Triclinic H2GaCl5 from first principles

The starting structure is a calculated one from the Alexandria database (agm005979945).

We optimised the atoms and lattice with plane-wave r2SCAN+D3(BJ) in our DFT code. We then ran G0W0@r2SCAN (VASP) on the result. For comparison we relaxed it with rVV10 (our DFT code).

Computing times, on virtual CPUs of a shared Intel Xeon server
Method | k-points | One run
r2SCAN+D3(BJ) (our DFT code) | 6×4×4 | 3.6 min on 1 CPU
rVV10 (our DFT code) | 6×4×4 | 2.5 min on 1 CPU
r2SCAN+D3(BJ)-ATM (our DFT code) | 6×4×4 | 92 s on 1 CPU
DD-r2SCANH (VASP) | 3×2×2 | not given
HSE06+D3(BJ) (our DFT code) | 4×3×3 | 5 min on 1 CPU
G0W0@r2SCAN (VASP) | 3×2×2 | not given
evGW0@r2SCAN (VASP) | 3×2×2 | not given
G0W0+BSE (VASP) | 4×3×3 | not given
One run is the wall time to compute the 8-atom cell from scratch, at fixed geometry with those k-points, plus any analysis of its bands, orbitals and charges, which differs between methods. One run of DD-r2SCANH (VASP) leaves out the run for its permittivity. Semilocal runs correct the energies, forces and stresses of HSE06+D3(BJ) (our DFT code) for a coarse k-mesh, and a single run's time leaves them out. The time of a method with +BSE in its name includes its semilocal bands and screening, but not the run whose gap it borrows.

The G0W0@r2SCAN gap is rough, as its basis and k-mesh aren't fully converged.

The crystal is triclinic (P1). Its primitive cell in extended XYZ format, in Å:
8
Lattice="5.1418 0.0104 0.1285 2.5616 6.0127 -0.4596 2.6283 0.6451 5.9961" pbc="T T T"
H 7.805 5.497 5.102
H 7.278 2.879 3.585
Cl 3.646 2.26 5.124
Cl 3.832 4.42 0.216
Cl 3.789 0.727 1.881
Cl 6.36 3.351 2.808
Cl 8.872 5.799 4.236
Ga 5.086 0.11 0.327

Ga has 4 Cl at 2.12 to 2.36 Å.

Band gap (eV): r2SCAN+D3(BJ) gives 4.93, G0W0@r2SCAN gives 7.91, rVV10 gives 3.75
Formation energy (eV/atom): r2SCAN+D3(BJ) gives −0.974, rVV10 gives −0.910
Volume per atom (Å³): r2SCAN+D3(BJ) gives 23.11, rVV10 gives 22.53
Bulk modulus (GPa): rVV10 gives 9
Harmonic-mean electron mass (m_e): r2SCAN+D3(BJ) gives 0.861, rVV10 gives 0.762
Shear modulus (GPa): rVV10 gives 5

In r2SCAN+D3(BJ) the gap is direct; the valence edge is mainly Cl p; the conduction edge is mainly Ga s and Cl p. The self-consistent evGW0@r2SCAN in the program VASP gives a band gap of 8.31 eV. Local-orbital LDA in the program SIESTA disagrees on the volume per atom, giving 19.53 Å³. Excitons were added by the Bethe-Salpeter equation (G0W0+BSE, in VASP), on PBEsol bands moved rigidly to the gap of G0W0@r2SCAN. In tests, such excitons' binding energies lay up to 35% above those of published calculations. The ions are held still. In a polar crystal their screening weakens the real binding, at times severalfold if it is well under 1 eV. The equation's k-mesh and limited bands can put its refractive index 5% off, or 10% near the absorption edge. Too narrow a borrowed gap puts the excitons too low by as much, and an index too high. In G0W0+BSE, the lowest direct exciton's binding energy is 1.78 eV, the lowest bright exciton's energy is 6.13 eV and the mean refractive index at 589 nm is 1.69. The binding energy counts from the smallest direct gap, and that exciton is bright.

At 0 K, r2SCAN+D3(BJ) finds no imaginary vibration at the zone centre.